Computed properties of NbCoPtAl (Pmmm)

This crystal was derived from TiCoPtAl (Pmmm; itself made from TiCo3 by substitution) by replacing Ti by Nb.

Structure relaxed by r2SCAN in the program VASP. Also run on that structure: SCAN (GPAW). Relaxed separately: PBEsol (VASP) and the machine-learned potential MACE-MPA-0.

Computing times, on virtual CPUs of a shared Intel Xeon server
Method | k-points | One run
r2SCAN (VASP) | 10×10×9 | not given
r2SCAN (GPAW) | 10×10×9 | 2.3 min on 6 CPUs
PBEsol (VASP) | 10×10×9 | not given
SCAN (GPAW) | 10×10×9 | 2.2 min on 6 CPUs
MACE-MPA-0 | n/a | under 1 s on 1 CPU
One run is the wall time to compute the 4-atom cell from scratch, at fixed geometry with those k-points, plus any analysis of its bands, orbitals and charges, which differs between methods.

A machine-learned potential finds that this structure, once disturbed, distorts and gains at least 36 meV per atom. The properties listed below are for a state with no moment on Co. The density of states is a broadened average over interpolated bands, and can be 20% or more from the value at the Fermi level itself. A review of the runs doubts the density of states, as the average over energy may be far from the value at the Fermi level itself, and can even change the other way.

data_NbCoPtAl
_symmetry_space_group_name_H-M 'Pmmm'
_symmetry_Int_Tables_number 47
_cell_length_a 3.708
_cell_length_b 3.75
_cell_length_c 4.117
_cell_angle_alpha 90
_cell_angle_beta 90
_cell_angle_gamma 90
loop_
_atom_site_label
_atom_site_fract_x
_atom_site_fract_y
_atom_site_fract_z
Al1 0.5 0 0.5
Nb1 0 0 0
Co1 0.5 0.5 0
Pt1 0 0.5 0.5

At 0 K, MACE-MPA-0 finds it unstable, with imaginary vibration at the zone centre (down to 31i cm⁻¹).

Property | Method and value
Formation energy (eV/atom) | r2SCAN gives −0.401, PBEsol gives −0.425, MACE-MPA-0 gives −0.458
Volume per atom (Å³) | r2SCAN gives 14.31, PBEsol gives 14.10, MACE-MPA-0 gives 14.41
Bulk modulus (GPa) | MACE-MPA-0 gives 198
Density of states within 0.4 eV of E_F (states/eV per atom) | r2SCAN gives 0.93, PBEsol gives 1.04, SCAN gives 0.85

It has no band gap in r2SCAN, and the states at the Fermi level are mainly Co d and Nb d.